Computed properties of In3Ga3Se5Te (Cm)

The starting structure is that of InSe (R3m), with 1/6 of the Se replaced by Te and 1/2 of the In replaced by Ga in one ordered arrangement.

r2SCAN+D3(BJ): meta-GGA DFT (our DFT code), gave the structure
PBE0@PBE: hybrid DFT (GPAW), at the r2SCAN+D3(BJ) geometry
PBE+D3(BJ): plane-wave DFT (our DFT code), relaxed for itself

Computing times, on virtual CPUs of a shared Intel Xeon (Granite Rapids) server
Method | k-points | One run
r2SCAN+D3(BJ) (our DFT code) | 6×3×6 | 74 s on 8 CPUs
r2SCAN+D3(BJ) (VASP) | 6×3×6 | not given
PBE+D3(BJ) (our DFT code) | 6×3×6 | 3.1 min on 2 CPUs
r2SCAN+rVV10 (VASP) | 6×3×6 | not given
PBE0@PBE (GPAW) | 4×2×4 | not given
One run is the wall time to compute the 12-atom cell from scratch, at fixed geometry with those k-points, plus any analysis of its bands, orbitals and charges, which differs between methods.

Spin-orbit coupling is left out of the properties listed below, though the crystal holds Te.

Property | r2SCAN+D3(BJ) | PBE0@PBE | PBE+D3(BJ)
Band gap (eV) | 1.00 | 1.83 | 0.43
Formation energy (eV/atom) | −0.617 | n/a | −0.466
Volume per atom (Å³) | 28.02 | n/a | 27.75
Harmonic-mean electron mass (m_e) | 0.134 | n/a | 0.081
Harmonic-mean hole mass (m_e) | 0.26 | n/a | 0.14

In r2SCAN+D3(BJ) the gap is direct.

At 0 K, the machine-learned potential MACE-MPA-0+D3(BJ) finds no imaginary vibration in a supercell of 48 atoms.

The crystal is monoclinic (Cm). Its primitive cell in extended XYZ format, in Å:
12
Lattice="0 3.9362 0 -4.3581 0 8.4411 10.1094 -1.9681 0.0177" pbc="T T T"
Ga 10.058 1.968 0.058
Ga 1.513 0 7.201
Ga 1.813 1.968 2.754
Se 1.448 1.968 0.322
Se 7.446 0 3.218
Se 5.472 1.968 6.071
Se 5.559 1.968 0.243
Se -0.639 0 6.051
In 7.891 1.968 1.521
In 3.722 0 5.804
In -0.268 1.968 4.328
Te 3.548 0 2.968